Relaxed structures: Y2C2Se

In Y2C2Se, one C atom in 12 (site 2 of 2) was replaced by B or O. All runs used one cell of 30 atoms, in which the atoms and the lattice relaxed.

Y2C2Se (P-1), relaxed in OFR2 (VASP):
{"group": "P-1", "cell": {"a": 3.973, "b": 6.803, "c": 7.032, "alpha": 77.45, "beta": 73.74, "gamma": 89.88}, "sites": [["C", "2i", 0.1486, 0.966, 0.4502], ["C", "2i", 0.4, 0.465, 0.4516], ["Se", "2i", 0.2904, 0.7494, 0.0007], ["Y", "2i", 0.0385, 0.3575, 0.2865], ["Y", "2i", 0.3254, 0.1404, 0.7143]]}

B substituting for C (site 2 of 2) in Y2C2Se (P-1), 1 in 12, relaxed in PBEsol (our DFT code):
30
Lattice="-1.5395 3.9384 6.6056 5.199 -2.0187 6.6137 6.7404 5.959 -0.0528" pbc="T T T"
C 2.979 2.466 0.177
Y 1.723 0.707 0.896
Se 6.364 4.8 1.629
Y 4.277 2.714 2.297
C 3.007 0.509 3.045
C 2.976 4.439 3.052
C 2.228 1.48 3.48
Y 0.923 3.225 4.202
Y 7.703 5.281 4.17
Se 5.644 3.188 4.916
Se 5.573 7.108 4.935
Y 3.569 1.348 5.577
Y 3.477 5.184 5.651
B 8.975 5.469 6.341
C 2.201 3.411 6.357
C 1.444 2.434 6.82
C 8.197 4.457 6.914
Y 6.895 2.65 7.536
Y 6.878 6.639 7.527
Se 4.784 0.75 8.213
Se 4.812 4.731 8.236
Y 2.729 2.659 8.958
Y 9.419 4.591 9.011
C 8.157 6.41 9.683
C 7.391 3.383 10.122
C 7.426 7.41 10.108
Y 6.119 5.138 10.852
Se 4.034 3.08 11.541
Y 8.678 7.15 12.278
C 7.415 5.371 12.977

B substituting for C (site 2 of 2) in Y2C2Se (P-1), 1 in 12, relaxed in r2SCAN (our DFT code):
30
Lattice="-1.5492 3.9876 6.6811 5.2737 -2.0712 6.7154 6.8054 6.0392 -0.0515" pbc="T T T"
C 3.024 2.503 0.183
Y 1.76 0.739 0.911
Se 6.431 4.895 1.646
Y 4.308 2.771 2.343
C 3.036 0.511 3.099
C 3.007 4.507 3.092
C 2.263 1.489 3.521
Y 0.957 3.251 4.225
Y 7.794 5.319 4.2
Se 5.712 3.169 4.996
Se 5.64 7.161 4.999
Y 3.594 1.318 5.653
Y 3.506 5.229 5.715
C 2.215 3.445 6.43
B 9.049 5.497 6.403
C 1.493 2.467 6.925
C 8.318 4.497 7.037
Y 6.98 6.728 7.617
Y 6.993 2.69 7.655
Se 4.849 0.785 8.327
Se 4.871 4.826 8.339
Y 2.765 2.708 9.104
Y 9.528 4.646 9.156
C 8.251 6.484 9.814
C 7.525 7.481 10.236
C 7.496 3.399 10.259
Y 6.208 5.151 10.991
Se 4.103 3.052 11.701
Y 8.773 7.2 12.451
C 7.5 5.413 13.15

B substituting for C (site 2 of 2) in Y2C2Se (P-1), 1 in 12, relaxed in HSE06 (our DFT code):
30
Lattice="-1.5497 3.9671 6.6727 5.2562 -2.0724 6.7094 6.7824 6.013 -0.0602" pbc="T T T"
C 3.014 2.481 0.17
Y 1.762 0.731 0.912
Se 6.412 4.867 1.645
Y 4.284 2.753 2.328
C 3.021 0.496 3.106
C 2.989 4.484 3.079
C 2.261 1.488 3.505
Y 0.964 3.256 4.183
Y 7.775 5.301 4.191
Se 5.692 3.159 4.983
Se 5.626 7.14 4.992
Y 3.585 1.314 5.632
Y 3.478 5.224 5.705
C 2.187 3.423 6.412
B 9.019 5.473 6.391
C 1.501 2.449 6.931
C 8.294 4.475 7.025
Y 6.977 2.658 7.627
Y 6.95 6.669 7.602
Se 4.826 0.771 8.307
Se 4.843 4.785 8.319
Y 2.742 2.669 9.128
Y 9.487 4.603 9.146
C 8.212 6.445 9.796
C 7.472 3.38 10.238
C 7.496 7.438 10.224
Y 6.186 5.122 10.977
Se 4.085 3.023 11.69
Y 8.728 7.162 12.45
C 7.466 5.376 13.135

O substituting for C (site 2 of 2) in Y2C2Se (P-1), 1 in 12, relaxed in PBEsol (our DFT code):
30
Lattice="-1.5308 4.004 6.5707 5.2473 -1.9456 6.5325 6.7544 5.9231 0.0409" pbc="T T T"
C 2.966 2.439 0.207
Se 6.351 4.808 1.763
Y 4.25 2.752 2.32
C 2.996 0.476 3.079
C 2.995 4.51 3.059
C 2.246 1.456 3.52
Y 0.954 3.248 4.22
Y 7.705 5.199 4.415
Se 5.592 3.141 4.917
Se 5.565 7.125 4.953
Y 3.513 5.154 5.614
Y 3.521 1.351 5.654
O 9.398 5.301 6.18
C 2.221 3.454 6.345
C 8.282 4.649 6.745
C 1.457 2.429 6.767
Y 6.968 3.007 7.47
Y 0.22 4.631 7.469
Y 6.772 6.764 7.595
Se 4.92 0.909 8.143
Se 4.789 4.824 8.242
Y 2.747 2.72 8.878
Y 9.512 4.773 8.881
C 8.217 6.516 9.65
C 7.459 3.539 10.022
C 7.427 7.444 10.143
Y 6.161 5.227 10.825
Se 4.093 3.173 11.454
Y 8.757 7.246 12.261
C 7.478 5.464 12.941

O substituting for C (site 2 of 2) in Y2C2Se (P-1), 1 in 12, relaxed in r2SCAN (our DFT code):
30
Lattice="-1.5386 4.087 6.6696 5.2968 -1.9649 6.6233 6.8103 6.0235 0.0601" pbc="T T T"
Se 6.407 4.935 1.804
Y 4.267 2.839 2.377
C 3.007 0.49 3.109
C 3.005 4.593 3.115
C 2.296 1.471 3.585
Y 0.984 3.28 4.294
Y 7.781 5.281 4.506
Se 5.655 3.161 5.003
Se 5.598 7.226 5.039
Y 3.546 5.2 5.686
Y 3.546 1.385 5.775
O 9.485 5.402 6.248
C 2.261 3.509 6.438
C 1.485 2.486 6.864
C 8.35 4.767 6.86
C 1.492 6.547 6.877
Y 0.268 4.705 7.54
Y 7.018 3.13 7.611
Y 6.845 6.926 7.685
Se 4.964 0.967 8.268
Se 4.831 4.983 8.37
Y 2.774 2.807 8.995
Y 9.57 4.887 9.036
C 8.267 6.658 9.804
C 7.533 3.617 10.171
C 7.519 7.588 10.326
Y 6.236 5.303 10.979
Se 4.14 3.203 11.614
Y 8.809 7.413 12.499
C 7.511 5.599 13.153

O substituting for C (site 2 of 2) in Y2C2Se (P-1), 1 in 12, relaxed in OFR2 (VASP):
30
Lattice="-1.5373 4.0284 6.5998 5.2537 -1.9432 6.5491 6.7705 5.9487 0.0445" pbc="T T T"
C 2.971 2.446 0.21
Se 6.369 4.847 1.773
Y 4.254 2.78 2.333
C 3 0.476 3.081
C 3.005 4.535 3.07
C 2.253 1.462 3.544
Y 0.957 3.253 4.247
Y 7.724 5.223 4.441
Se 5.605 3.142 4.94
Se 5.569 7.148 4.964
Y 3.521 5.171 5.623
Y 3.522 1.364 5.691
O 9.45 5.318 6.202
C 2.234 3.483 6.367
C 1.455 2.445 6.794
C 8.265 4.7 6.779
Y 6.96 3.041 7.515
Y 0.225 4.655 7.488
Y 6.785 6.812 7.606
Se 4.926 0.934 8.175
Se 4.791 4.881 8.272
Y 2.751 2.751 8.902
Y 9.524 4.815 8.893
C 8.23 6.558 9.678
C 7.459 3.573 10.055
C 7.44 7.485 10.195
Y 6.166 5.253 10.865
Se 4.096 3.184 11.49
Y 8.773 7.292 12.319
C 7.488 5.507 12.989
